ZrTiNbN3 (P3m1)

The starting structure is that of TiN (Fm-3m), with 1/3 of the Ti replaced by Nb and 1/3 of the Ti replaced by Zr in one ordered arrangement.

How was it computed?
We optimised the atoms and lattice with plane-wave PBEsol in GPAW, keeping the symmetry. For comparison we relaxed it with the machine-learned potential PET-OMat-S and PBE (VASP).

Computing times, on virtual CPUs of a shared server
Method | k-points | One run
PBEsol (GPAW) | 14×14×5 | 2 min on 4 CPUs
PBE (VASP) | 14×14×5 | not given
rSCAN (VASP) | 14×14×5 | not given
PET-OMat-S | n/a | under 1 s on 1 CPU
One run is the wall time to compute the 6-atom cell from scratch, at fixed geometry with those k-points, plus any analysis of its bands, orbitals and charges, which differs between methods.

The density of states is a broadened average over interpolated bands, and can be 20% or more from the value at the Fermi level itself.

Where are the atoms?
The crystal is trigonal (P3m1). Its primitive cell in fractional coordinates:
a, b, c = 3.096, 3.096, 7.582 Å; α, β, γ = 90°, 90°, 120°
N 0.3333 0.6667 0.8262
N 0 0 0.4908
N 0.6667 0.3333 0.1812
Ti 0.3333 0.6667 0.3396
Zr 0 0 0.0031
Nb 0.6667 0.3333 0.6591

What is known of its stability?
At 0 K, PET-OMat-S finds it unstable, with imaginary vibration in a supercell of 24 atoms (down to 136i cm⁻¹).

What does the calculation predict?
Method | Formation energy (eV/atom) | Volume per atom (Å³) | Bulk modulus (GPa) | Density of states at E_F (states/eV per atom)
PBEsol | −1.675 | 10.49 | n/a | 0.40
PET-OMat-S | −1.493 | 10.91 | 265 | n/a
PBE | −1.443 | 10.92 | n/a | 0.42

It has no band gap in PBEsol, and the states at the Fermi level are mainly Ti d and Nb d.